Monoclinic Mo5Se8Te2 from first principles

The starting structure is that of MoSe2 (R3m), with 1/5 of the Se replaced by Te in one ordered arrangement.

We optimised the atoms and lattice with plane-wave r2SCAN+D3(BJ) in our DFT code, keeping the symmetry. We then ran the hybrid HSE06 (our DFT code) on the result. For comparison we relaxed it with rVV10 (our DFT code).

Computing times, on virtual CPUs of a shared Intel Xeon (Granite Rapids) server
Method | k-points | One run
r2SCAN+D3(BJ) (our DFT code) | 7×7×7 | 2.5 min on 16 CPUs
r2SCAN+D3(BJ) (VASP) | 7×7×7 | not given
rVV10 (our DFT code) | 7×7×7 | 1.8 min on 16 CPUs
r2SCAN (our DFT code) | 7×7×7 | 4.4 min on 4 CPUs
HSE06 (our DFT code) | 4×4×4 | 4 min on 16 CPUs
One run is the wall time to compute the 15-atom cell from scratch, at fixed geometry with those k-points, plus any analysis of its bands, orbitals and charges, which differs between methods.

Spin-orbit coupling is left out of the properties listed below, though the crystal holds Te.

data_Mo5Se8Te2
_symmetry_space_group_name_H-M 'Cm'
_symmetry_Int_Tables_number 8
_cell_length_a 13.472
_cell_length_b 3.351
_cell_length_c 15.098
_cell_angle_alpha 90
_cell_angle_beta 108.23
_cell_angle_gamma 90
loop_
_atom_site_label
_atom_site_fract_x
_atom_site_fract_y
_atom_site_fract_z
Se1 0.4178 0 0.0877
Se2 0.6478 0 0.0534
Se3 0.0184 0 0.2842
Se4 0.2487 0 0.2494
Se5 0.6194 0 0.4805
Se6 0.8494 0 0.4458
Se7 0.2206 0 0.6776
Se8 0.0445 0 0.8553
Mo1 0.066 0 0.1355
Mo2 0.6669 0 0.3318
Mo3 0.2678 0 0.5284
Mo4 0.8666 0 0.7328
Mo5 0.4652 0 0.9383
Te1 0.4659 0 0.648
Te2 0.7994 0 0.8848

At 0 K, the machine-learned potential PET-MAD-S 1.6+D3(BJ) finds no imaginary vibration in a supercell of 30 atoms.

Property | Method and value
Band gap (eV) | r2SCAN+D3(BJ) gives 0.96, HSE06 gives 1.32, rVV10 gives 0.77
Formation energy (eV/atom) | r2SCAN+D3(BJ) gives −0.651, rVV10 gives −0.503
Volume per atom (Å³) | r2SCAN+D3(BJ) gives 21.58, rVV10 gives 22.45
Harmonic-mean hole mass (m_e) | r2SCAN+D3(BJ) gives 1.03, rVV10 gives 1.09

In r2SCAN+D3(BJ) the gap is indirect; the valence edge is mainly Mo d; the conduction edge is mainly Mo d.